Relaxed structures: HfPtGe

Biaxial strain was applied to HfPtGe in the (110) plane. Positive strain is tensile. Indices refer to the conventional cell of the ordered crystal (F-43m). The atoms and the rest of the lattice relaxed, so that the only stress is the imposed one.

HfPtGe (F-43m), -1% biaxial strain in the (110) plane, relaxed in PBEsol (Quantum ESPRESSO):
{"group": "Imm2", "cell": {"a": 4.279, "b": 4.36, "c": 6.051}, "sites": [["Ge", "2a", 0, 0, 0.0015], ["Hf", "2a", 0, 0, 0.4979], ["Pt", "2b", 0, 0.5, 0.2506]]}

HfPtGe (F-43m), +1% biaxial strain in the (110) plane, relaxed in PBEsol (Quantum ESPRESSO):
{"group": "Imm2", "cell": {"a": 4.284, "b": 4.365, "c": 6.174}, "sites": [["Ge", "2a", 0, 0, 0.0015], ["Hf", "2a", 0, 0, 0.4979], ["Pt", "2b", 0, 0.5, 0.2506]]}

HfPtGe (F-43m), +2% biaxial strain in the (110) plane, relaxed in PBEsol (Quantum ESPRESSO):
{"group": "Imm2", "cell": {"a": 4.246, "b": 4.409, "c": 6.235}, "sites": [["Ge", "2a", 0, 0, 0.0031], ["Hf", "2a", 0, 0, 0.4958], ["Pt", "2b", 0, 0.5, 0.251]]}

HfPtGe (F-43m), +2% biaxial strain in the (110) plane, relaxed in LDA (VASP):
{"group": "Imm2", "cell": {"a": 4.212, "b": 4.375, "c": 6.187}, "sites": [["Ge", "2a", 0, 0, 0.0034], ["Hf", "2a", 0, 0, 0.4957], ["Pt", "2b", 0, 0.5, 0.2509]]}

HfPtGe (F-43m), +2% biaxial strain in the (110) plane, other dimensions held, relaxed in PBEsol (Quantum ESPRESSO):
{"group": "Imm2", "cell": {"a": 4.322, "b": 4.409, "c": 6.235}, "sites": [["Ge", "2a", 0, 0, 0.0015], ["Hf", "2a", 0, 0, 0.4979], ["Pt", "2b", 0, 0.5, 0.2506]]}
